Relaxed structures: ScHf2Pt2

In ScHf2Pt2, one Sc atom in 6 was replaced by Mg or Ti. All runs used one cell of 30 atoms, in which the atoms and the lattice relaxed.

ScHf2Pt2 (P4/mbm), relaxed in r2SCAN (our DFT code):
{"group": "P4/mbm", "cell": {"a": 7.571, "c": 3.4}, "sites": [["Hf", "4h", 0.1648, 0.6648, 0.5], ["Pt", "4g", 0.1341, 0.3659, 0], ["Sc", "2a", 0, 0, 0]]}

ScHf2Pt2 (P4/mbm), relaxed in PBEsol (our DFT code):
{"group": "P4/mbm", "cell": {"a": 7.529, "c": 3.366}, "sites": [["Hf", "4h", 0.1658, 0.6658, 0.5], ["Pt", "4g", 0.133, 0.367, 0], ["Sc", "2a", 0, 0, 0]]}

ScHf2Pt2 (P4/mbm), relaxed in SG4 (VASP):
{"group": "P4/mbm", "cell": {"a": 7.532, "c": 3.355}, "sites": [["Hf", "4h", 0.1655, 0.6655, 0.5], ["Pt", "4g", 0.1327, 0.3673, 0], ["Sc", "2a", 0, 0, 0]]}

ScHf2Pt2 (P4/mbm), relaxed in r2SCAN+SOC (our DFT code):
{"group": "P4/mbm", "cell": {"a": 7.548, "c": 3.41}, "sites": [["Hf", "4h", 0.1647, 0.6647, 0.5], ["Pt", "4g", 0.1339, 0.3661, 0], ["Sc", "2a", 0, 0, 0]]}

ScHf2Pt2 (P4/mbm), relaxed in HSE06 (our DFT code):
{"group": "P4/mbm", "cell": {"a": 7.597, "c": 3.394}, "sites": [["Hf", "4h", 0.1636, 0.6636, 0.5], ["Pt", "4g", 0.134, 0.366, 0], ["Sc", "2a", 0, 0, 0]]}

ScHf2Pt2 (P4/mbm), relaxed in HISS (our DFT code):
{"group": "P4/mbm", "cell": {"a": 7.601, "c": 3.383}, "sites": [["Hf", "4h", 0.1628, 0.6628, 0.5], ["Pt", "4g", 0.1342, 0.3658, 0], ["Sc", "2a", 0, 0, 0]]}

Mg substituting for Sc in ScHf2Pt2 (P4/mbm), 1 in 6, relaxed in r2SCAN (our DFT code):
{"group": "P4/m", "cell": {"a": 7.561, "c": 10.189}, "sites": [["Hf", "4k", 0.1556, 0.674, 0.5], ["Hf", "8l", 0.1551, 0.6739, 0.1662], ["Mg", "1a", 0, 0, 0], ["Pt", "4j", 0.1396, 0.3715, 0], ["Pt", "8l", 0.1368, 0.3679, 0.3333], ["Sc", "1c", 0.5, 0.5, 0], ["Sc", "2g", 0, 0, 0.3325], ["Sc", "2h", 0.5, 0.5, 0.335]]}

Mg substituting for Sc in ScHf2Pt2 (P4/mbm), 1 in 6, relaxed in PBEsol (our DFT code):
{"group": "P4/m", "cell": {"a": 7.521, "c": 10.087}, "sites": [["Hf", "4k", 0.1582, 0.6733, 0.5], ["Hf", "8l", 0.1568, 0.6742, 0.1663], ["Mg", "1a", 0, 0, 0], ["Pt", "4j", 0.1385, 0.3722, 0], ["Pt", "8l", 0.1359, 0.3692, 0.3335], ["Sc", "1c", 0.5, 0.5, 0], ["Sc", "2g", 0, 0, 0.3339], ["Sc", "2h", 0.5, 0.5, 0.3352]]}

Mg substituting for Sc in ScHf2Pt2 (P4/mbm), 1 in 6, relaxed in SG4 (VASP):
{"group": "P4/m", "cell": {"a": 7.527, "c": 10.046}, "sites": [["Hf", "4k", 0.1581, 0.6729, 0.5], ["Hf", "8l", 0.1574, 0.673, 0.1664], ["Mg", "1a", 0, 0, 0], ["Pt", "4j", 0.1379, 0.3722, 0], ["Pt", "8l", 0.1354, 0.3692, 0.3336], ["Sc", "1c", 0.5, 0.5, 0], ["Sc", "2g", 0, 0, 0.3332], ["Sc", "2h", 0.5, 0.5, 0.3353]]}

Mg substituting for Sc in ScHf2Pt2 (P4/mbm), 1 in 6, relaxed in r2SCAN+SOC (our DFT code):
{"group": "P4/m", "cell": {"a": 7.554, "c": 10.175}, "sites": [["Hf", "4k", 0.158, 0.6716, 0.5], ["Hf", "8l", 0.1597, 0.6688, 0.1664], ["Mg", "1a", 0, 0, 0], ["Pt", "4j", 0.1382, 0.3704, 0], ["Pt", "8l", 0.1353, 0.3669, 0.3333], ["Sc", "1c", 0.5, 0.5, 0], ["Sc", "2g", 0, 0, 0.3309], ["Sc", "2h", 0.5, 0.5, 0.3357]]}

Mg substituting for Sc in ScHf2Pt2 (P4/mbm), 1 in 6, relaxed in HSE06 (our DFT code):
{"group": "P4/m", "cell": {"a": 7.593, "c": 10.149}, "sites": [["Hf", "4k", 0.1496, 0.6782, 0.5], ["Hf", "8l", 0.1525, 0.674, 0.1665], ["Mg", "1a", 0, 0, 0], ["Pt", "4j", 0.1398, 0.3732, 0], ["Pt", "8l", 0.1372, 0.3691, 0.333], ["Sc", "1c", 0.5, 0.5, 0], ["Sc", "2g", 0, 0, 0.3305], ["Sc", "2h", 0.5, 0.5, 0.335]]}

Mg substituting for Sc in ScHf2Pt2 (P4/mbm), 1 in 6, relaxed in HISS (our DFT code):
{"group": "P4/m", "cell": {"a": 7.601, "c": 10.099}, "sites": [["Hf", "4k", 0.1468, 0.6798, 0.5], ["Hf", "8l", 0.1501, 0.6746, 0.1667], ["Mg", "1a", 0, 0, 0], ["Pt", "4j", 0.1405, 0.3743, 0], ["Pt", "8l", 0.1376, 0.3696, 0.3326], ["Sc", "1c", 0.5, 0.5, 0], ["Sc", "2g", 0, 0, 0.3297], ["Sc", "2h", 0.5, 0.5, 0.3346]]}

Ti substituting for Sc in ScHf2Pt2 (P4/mbm), 1 in 6, relaxed in r2SCAN (our DFT code):
{"group": "P4/m", "cell": {"a": 7.547, "c": 10.199}, "sites": [["Hf", "4k", 0.155, 0.675, 0.5], ["Hf", "8l", 0.15, 0.6814, 0.1648], ["Pt", "4j", 0.138, 0.3708, 0], ["Pt", "8l", 0.1373, 0.3694, 0.3331], ["Sc", "1c", 0.5, 0.5, 0], ["Sc", "2g", 0, 0, 0.33], ["Sc", "2h", 0.5, 0.5, 0.3323], ["Ti", "1a", 0, 0, 0]]}

Ti substituting for Sc in ScHf2Pt2 (P4/mbm), 1 in 6, relaxed in PBEsol (our DFT code):
{"group": "P4/m", "cell": {"a": 7.509, "c": 10.083}, "sites": [["Hf", "4k", 0.1569, 0.675, 0.5], ["Hf", "8l", 0.1511, 0.6825, 0.1648], ["Pt", "4j", 0.1378, 0.3728, 0], ["Pt", "8l", 0.1365, 0.3711, 0.3331], ["Sc", "1c", 0.5, 0.5, 0], ["Sc", "2g", 0, 0, 0.3303], ["Sc", "2h", 0.5, 0.5, 0.3319], ["Ti", "1a", 0, 0, 0]]}

Ti substituting for Sc in ScHf2Pt2 (P4/mbm), 1 in 6, relaxed in SG4 (VASP):
{"group": "P4/m", "cell": {"a": 7.514, "c": 10.045}, "sites": [["Hf", "4k", 0.1578, 0.6735, 0.5], ["Hf", "8l", 0.152, 0.6809, 0.1649], ["Pt", "4j", 0.1368, 0.372, 0], ["Pt", "8l", 0.1359, 0.3708, 0.3331], ["Sc", "1c", 0.5, 0.5, 0], ["Sc", "2g", 0, 0, 0.3304], ["Sc", "2h", 0.5, 0.5, 0.3317], ["Ti", "1a", 0, 0, 0]]}

Ti substituting for Sc in ScHf2Pt2 (P4/mbm), 1 in 6, relaxed in r2SCAN+SOC (our DFT code):
{"group": "P4/m", "cell": {"a": 7.53, "c": 10.207}, "sites": [["Hf", "4k", 0.1584, 0.6714, 0.5], ["Hf", "8l", 0.1529, 0.6782, 0.1649], ["Pt", "4j", 0.1363, 0.3693, 0], ["Pt", "8l", 0.136, 0.3686, 0.3332], ["Sc", "1c", 0.5, 0.5, 0], ["Sc", "2g", 0, 0, 0.3298], ["Sc", "2h", 0.5, 0.5, 0.3321], ["Ti", "1a", 0, 0, 0]]}

Ti substituting for Sc in ScHf2Pt2 (P4/mbm), 1 in 6, relaxed in HSE06 (our DFT code):
{"group": "P4/m", "cell": {"a": 7.565, "c": 10.195}, "sites": [["Hf", "4k", 0.1492, 0.6791, 0.5], ["Hf", "8l", 0.1482, 0.681, 0.1649], ["Pt", "4j", 0.1373, 0.3699, 0], ["Pt", "8l", 0.138, 0.3706, 0.3327], ["Sc", "1c", 0.5, 0.5, 0], ["Sc", "2g", 0, 0, 0.3291], ["Sc", "2h", 0.5, 0.5, 0.3333], ["Ti", "1a", 0, 0, 0]]}

Ti substituting for Sc in ScHf2Pt2 (P4/mbm), 1 in 6, relaxed in HISS (our DFT code):
{"group": "P4/m", "cell": {"a": 7.571, "c": 10.151}, "sites": [["Hf", "4k", 0.1463, 0.6804, 0.5], ["Hf", "8l", 0.147, 0.6797, 0.1652], ["Pt", "4j", 0.137, 0.3687, 0], ["Pt", "8l", 0.1386, 0.3708, 0.3325], ["Sc", "1c", 0.5, 0.5, 0], ["Sc", "2g", 0, 0, 0.3286], ["Sc", "2h", 0.5, 0.5, 0.3336], ["Ti", "1a", 0, 0, 0]]}
